Relaxed structures: WSi3O8

In WSi3O8, every Si atom was replaced by C, Ge or Sn. Each began in the structure of WSi3O8, and the atoms and the lattice relaxed within its symmetry.

WGe3O8 (C2), held on the lattice of WSi3O8, relaxed in PBEsol (GPAW):
{"group": "C2", "cell": {"a": 7.877, "b": 6.241, "c": 7.96, "beta": 91.53}, "sites": [["Ge", "2a", 0, 0.1817, 0], ["Ge", "4c", 0.1924, 0.5059, 0.7723], ["O", "4c", 0.0179, 0.3387, 0.816], ["O", "4c", 0.1183, 0.7584, 0.7015], ["O", "4c", 0.1819, 0.0199, 0.0397], ["O", "4c", 0.1995, 0.8754, 0.3896], ["W", "2b", 0, 0.8218, 0.5]]}
